Relaxed structures: Pb2SnHfO6

The crystal structure of Pb2SnHfO6 was changed from P4/mmm to R3m or P4mm. The composition was held, and the atoms and the lattice relaxed within each structure's symmetry.

Pb2SnHfO6 (R3m), unstable to distortion according to a learned potential, relaxed in PBEsol (ABINIT) (doubtful):
{"group": "R3m", "cell": {"a": 5.795, "c": 14.394}, "sites": [["Hf", "3a", 0, 0, 0.5102], ["O", "9b", 0.1734, 0.3467, 0.5811], ["O", "9b", 0.1743, 0.3486, 0.0805], ["Pb", "3a", 0, 0, 0.283], ["Pb", "3a", 0, 0, 0.781], ["Sn", "3a", 0, 0, 0.0085]]}

Pb2SnHfO6 (P4mm), unstable to distortion according to a learned potential, relaxed in PBEsol (ABINIT):
{"group": "P4mm", "cell": {"a": 5.776, "c": 4.16}, "sites": [["Hf", "1a", 0, 0, 0.566], ["O", "1a", 0, 0, 0.0895], ["O", "1b", 0.5, 0.5, 0.0915], ["O", "4d", 0.25, 0.25, 0.6245], ["Pb", "2c", 0, 0.5, 0.0083], ["Sn", "1b", 0.5, 0.5, 0.5777]]}
